Ti4N2PSe (P-6m2)

This crystal was built from Ti4C2PSe (P-6m2) by replacing C by N.

Our DFT code relaxed the cell in r2SCAN, with our DFT code's soft PAW datasets, plane waves to 500 eV, Gaussian smearing of 0.1 eV. That geometry also served for the hybrid HSE06 (our DFT code). A copy was also relaxed with PBEsol (our DFT code).

Computing times, on virtual CPUs of a shared AMD EPYC server
Method | k-points | One run
r2SCAN (our DFT code) | 13×13×3 | 52 s on 1 CPU
PBEsol (our DFT code) | 13×13×3 | 44 s on 1 CPU
TPSS (VASP) | 13×13×3 | not given
HSE06 (our DFT code) | 11×11×3 | 44 s on 4 CPUs
PBEsol+DMFT (w2dynamics) | 18×18×4 | not given
One run is the wall time to compute the 8-atom cell from scratch, at fixed geometry with those k-points, plus any analysis of its bands, orbitals and charges, which differs between methods. DMFT's k-points and times are for primitive cells, which can have fewer atoms, and one run covers its bands and all the iterations of its loop.

The formation energy's elemental references include orthorhombic P. The resistivity is only the part that phonons cause in a perfect, ordered crystal, by the Boltzmann equation with harmonic phonons and no thermal expansion. In tests, half of 74 compounds measured 1.1 to 2 times r2SCAN's value, or 1.2 to 2.1 times PBEsol's, in part from their defects. A quarter measured more, carbides often several times as much, and a few about a third less than was computed. The mean over directions is the inverse of the mean conductivity, and is near a polycrystal's value. HSE06 tends to make a metal's bands too wide and its moments too large, so a GGA is often nearer to measurement. The density of states is a broadened average over interpolated bands, and can be 20% or more from the value at the Fermi level itself.

The crystal is hexagonal (P-6m2). Its primitive cell in extended XYZ format, in Å:
8
Lattice="3.2038 0 0 -1.6019 2.7745 0 0 0 11.342" pbc="T T T"
N 1.602 0.925 2.79
N 1.602 0.925 8.552
P 0 0 0
Ti 0 0 3.825
Ti 0 0 7.517
Ti 0 1.85 1.693
Ti 0 1.85 9.649
Se 0 1.85 5.671

At 0 K, r2SCAN finds no imaginary vibration in a supercell of 400 atoms.

Formation energy (eV/atom): r2SCAN gives −1.558, PBEsol gives −1.563
Volume per atom (Å³): r2SCAN gives 12.60, PBEsol gives 12.25
Resistivity from phonons at 300 K (mean over directions), in μΩ cm: r2SCAN gives 24.3, PBEsol gives 19.4
Bulk modulus (GPa): PBEsol gives 197
Density of states at E_F (states/eV per atom): r2SCAN gives 0.38, HSE06 gives 0.30, PBEsol gives 0.37

It has no band gap in r2SCAN, and the states at the Fermi level are mainly Ti d. It has none in HSE06 either. Dynamical mean-field theory (PBEsol+DMFT in w2dynamics; U = 4.6 eV and J = 0.57 eV on Ti d; a static U of 6 eV on N p and 2 eV on P p and 3 eV on Se p) describes the paramagnet at 600 K. Such results depend on U and J, and some true Mott insulators stay metals. The paramagnet is a Fermi liquid. It has a mass enhancement of 1.2 and no large unscreened d moment.